Relaxed structures: Co2GeS2Se

Biaxial strain was applied to Co2GeS2Se in the (010) plane. Positive strain is tensile. The atoms and the rest of the lattice relaxed, so that the only stress is the imposed one.

Co2GeS2Se (P21), -2.4% biaxial strain in the (010) plane, relaxed in PBEsol (GPAW):
{"group": "P2_1", "cell": {"a": 5.389, "b": 5.57, "c": 5.397, "beta": 91.5}, "sites": [["Co", "2a", 0.0142, 0.4878, 0.2365], ["Co", "2a", 0.4897, 0.5125, 0.7403], ["Ge", "2a", 0.1203, 0.872, 0.3756], ["S", "2a", 0.1187, 0.6248, 0.8706], ["S", "2a", 0.3721, 0.3782, 0.3726], ["Se", "2a", 0.372, 0.1248, 0.8672]]}

Co2GeS2Se (P21), -1.2% biaxial strain in the (010) plane, relaxed in PBEsol (GPAW):
{"group": "P2_1", "cell": {"a": 5.455, "b": 5.543, "c": 5.464, "beta": 91.5}, "sites": [["Co", "2a", 0.0147, 0.4877, 0.237], ["Co", "2a", 0.4898, 0.5124, 0.7402], ["Ge", "2a", 0.1206, 0.8742, 0.3764], ["S", "2a", 0.1191, 0.6231, 0.8716], ["S", "2a", 0.372, 0.3789, 0.3729], ["Se", "2a", 0.3713, 0.1237, 0.8676]]}

Co2GeS2Se (P21), +1.2% biaxial strain in the (010) plane, relaxed in PBEsol (GPAW):
{"group": "P2_1", "cell": {"a": 5.588, "b": 5.495, "c": 5.596, "beta": 91.5}, "sites": [["Co", "2a", 0.0158, 0.4876, 0.2381], ["Co", "2a", 0.4902, 0.5122, 0.7398], ["Ge", "2a", 0.1205, 0.8781, 0.3776], ["S", "2a", 0.1195, 0.6201, 0.8734], ["S", "2a", 0.3721, 0.3797, 0.3731], ["Se", "2a", 0.3706, 0.1223, 0.868]]}

Co2GeS2Se (P21), +2.4% biaxial strain in the (010) plane, relaxed in PBEsol (GPAW):
{"group": "P2_1", "cell": {"a": 5.654, "b": 5.473, "c": 5.663, "beta": 91.5}, "sites": [["Co", "2a", 0.0163, 0.4874, 0.2386], ["Co", "2a", 0.4905, 0.5122, 0.7395], ["Ge", "2a", 0.1203, 0.8799, 0.3781], ["S", "2a", 0.1196, 0.6188, 0.8742], ["S", "2a", 0.3722, 0.3799, 0.3731], ["Se", "2a", 0.3705, 0.1219, 0.868]]}

Co2GeS2Se (P21), +2.4% biaxial strain in the (010) plane, other dimensions held, relaxed in PBEsol (GPAW):
{"group": "P2_1", "cell": {"a": 5.654, "b": 5.518, "c": 5.663, "beta": 91.5}, "sites": [["Co", "2a", 0.016, 0.4875, 0.2385], ["Co", "2a", 0.4904, 0.5121, 0.7396], ["Ge", "2a", 0.12, 0.8791, 0.3774], ["S", "2a", 0.1192, 0.6194, 0.8736], ["S", "2a", 0.3721, 0.3799, 0.3729], ["Se", "2a", 0.3707, 0.1221, 0.8677]]}
